Relaxed structures: Na2La2Sb2O

Films of Na2La2Sb2O with (100) faces were cut to different thicknesses. Each has the bulk's composition, and bare surfaces. Indices refer to the conventional cell of the ordered crystal (Imm2). On the tetragonal axes of the simpler crystal in which Na and La aren't told apart, (100) is of the type {100}. The in-plane lattice was held at the bulk's, and all atoms relaxed.

The (100) surface of Na2La2Sb2O (Imm2), 4.7 Å film, relaxed in PBE (VASP):
14
Lattice="17.165 0 0 0 4.7788 0 0 0 15.3489" pbc="T T F"
Na 13.509 2.389 5.452
Na 0.625 0 5.953
Sb 10.332 2.389 6.088
O 1.086 2.389 6.536
Sb 14.802 0 7.029
La 8.102 0 7.232
La 3.039 2.389 7.628
La 11.622 0 7.721
La 16.685 2.389 8.117
Sb 6.22 2.389 8.32
O 9.668 0 8.813
Sb 1.749 0 9.261
Na 9.208 2.389 9.396
Na 4.927 0 9.897

The (100) surface of Na2La2Sb2O (Imm2), 7.0 Å film, relaxed in PBE (VASP):
21
Lattice="17.165 0 0 0 4.7788 0 0 0 17.6979" pbc="T T F"
Sb 6.207 2.389 6.343
Na 0.105 0 6.392
La 8.386 0 6.454
O 0.863 2.389 6.627
Sb 10.694 2.389 6.576
La 3.076 2.389 6.737
Na 13.687 2.389 7.048
Sb 2.514 0 8.849
Na 5.695 0 8.849
O 8.677 0 8.849
La 11.142 0 8.849
Sb 14.928 0 8.849
La 0.04 2.389 8.849
Na 8.292 2.389 8.849
Na 13.687 2.389 10.65
La 3.076 2.389 10.961
O 0.863 2.389 11.071
Sb 10.694 2.389 11.122
La 8.386 0 11.244
Na 0.105 0 11.305
Sb 6.207 2.389 11.355

The (100) surface of Na2La2Sb2O (Imm2), 9.4 Å film, relaxed in PBE (VASP):
28
Lattice="17.165 0 0 0 4.7788 0 0 0 20.0468" pbc="T T F"
Na 0.148 0 6.342
La 8.337 0 6.541
Sb 10.698 2.389 6.515
Sb 6.193 2.389 6.643
O 0.893 2.389 6.681
Na 13.756 2.389 6.694
La 3.057 2.389 6.994
Sb 14.841 0 8.459
La 11.354 0 8.588
O 8.896 0 8.842
La 17.041 2.389 8.808
Na 8.432 2.389 8.877
Sb 2.394 0 9.041
Na 5.533 0 8.981
Sb 10.977 2.389 11.006
Na 14.116 2.389 11.065
La 8.458 0 11.239
Na 17.014 0 11.17
O 0.314 2.389 11.205
La 2.771 2.389 11.458
Sb 6.258 2.389 11.588
La 11.639 0 13.053
Na 5.173 0 13.353
O 9.475 0 13.366
Sb 14.776 0 13.404
Sb 2.116 0 13.531
La 16.92 2.389 13.506
Na 8.73 2.389 13.705

The (100) surface of Na2La2Sb2O (Imm2), 11.7 Å film, relaxed in PBE (VASP):
35
Lattice="17.165 0 0 0 4.7788 0 0 0 22.3957" pbc="T T F"
Na 0.117 0 6.373
La 8.442 0 6.443
Sb 6.225 2.389 6.385
Sb 10.749 2.389 6.554
O 0.881 2.389 6.655
La 3.067 2.389 6.889
Na 13.747 2.389 6.897
Sb 14.858 0 8.654
Na 5.586 0 8.808
O 8.879 0 8.793
La 11.275 0 8.782
Na 8.395 2.389 8.799
La 17.089 2.389 8.823
Sb 2.416 0 8.948
La 8.361 0 11.198
Na 17.028 0 11.198
O 0.479 2.389 11.198
La 2.908 2.389 11.198
Sb 6.169 2.389 11.198
Sb 10.851 2.389 11.198
Na 13.969 2.389 11.198
Sb 2.416 0 13.448
Na 5.586 0 13.587
O 8.879 0 13.602
La 11.275 0 13.614
Na 8.395 2.389 13.596
La 17.089 2.389 13.573
Sb 14.858 0 13.742
La 3.067 2.389 15.506
Na 13.747 2.389 15.499
O 0.881 2.389 15.74
Sb 10.749 2.389 15.842
Na 0.117 0 16.023
La 8.442 0 15.953
Sb 6.225 2.389 16.01
